Relaxed structures: YTaO4

Films of YTaO4 with (100) faces were cut to different thicknesses. Each has the bulk's composition, and bare surfaces. Indices refer to the conventional cell of the ordered crystal (I-4m2). The in-plane lattice was held at the bulk's, and all atoms relaxed.

YTaO4 (I-4m2), relaxed in PBE (GPAW):
{"group": "I-4m2", "cell": {"a": 4.018, "c": 11.109}, "sites": [["O", "4e", 0, 0, 0.1784], ["O", "4f", 0, 0.5, 0.0253], ["Ta", "2a", 0, 0, 0], ["Y", "2c", 0, 0.5, 0.25]]}

The (100) surface of YTaO4 (I-4m2), 4.0 Å film, relaxed in PBE (GPAW):
12
Lattice="11.1089 0 0 0 4.0183 0 0 0 15.0086" pbc="T T F"
O 10.352 0 5.952
O 3.978 2.009 6.533
O 7.463 2.009 6.484
Y 8.25 0 6.681
O 6.019 0 7.388
Ta 5.596 2.009 7.397
Ta 0.042 0 7.612
O 0.465 2.009 7.621
Y 2.695 2.009 8.328
O 1.909 0 8.524
O 9.532 0 8.476
O 4.798 2.009 9.057

The (100) surface of YTaO4 (I-4m2), 6.0 Å film, relaxed in PBE (GPAW):
18
Lattice="11.1089 0 0 0 4.0183 0 0 0 17.0172" pbc="T T F"
O 7.541 2.009 5.84
Y 8.417 0 6.387
O 5.884 0 6.488
O 10.475 0 6.597
Ta 5.708 2.009 6.702
O 3.861 2.009 6.768
O 1.758 0 8.509
O 8.694 0 8.509
Ta 10.854 0 8.509
O 0.101 2.009 8.509
Y 2.456 2.009 8.509
O 6.23 2.009 8.509
O 3.861 2.009 10.249
Ta 5.708 2.009 10.315
O 10.475 0 10.42
O 5.884 0 10.529
Y 8.417 0 10.63
O 7.541 2.009 11.177

The (100) surface of YTaO4 (I-4m2), 8.0 Å film, relaxed in PBE (GPAW):
24
Lattice="11.1089 0 0 0 4.0183 0 0 0 19.0258" pbc="T T F"
O 7.522 2.009 6.052
Y 8.341 0 6.428
O 10.52 0 6.357
O 3.911 2.009 6.407
O 6.02 0 6.867
Ta 5.658 2.009 6.938
Ta 11.031 0 8.14
O 1.94 0 8.238
O 0.244 2.009 8.281
Y 2.749 2.009 8.387
O 8.994 0 8.487
O 5.278 2.009 8.748
O 10.832 0 10.277
O 3.439 2.009 10.539
Y 8.304 0 10.639
O 5.799 0 10.745
O 7.494 2.009 10.788
Ta 5.477 2.009 10.886
Ta 0.103 0 12.088
O 0.465 2.009 12.159
O 9.465 0 12.619
Y 2.787 2.009 12.598
O 4.966 2.009 12.669
O 1.968 0 12.974
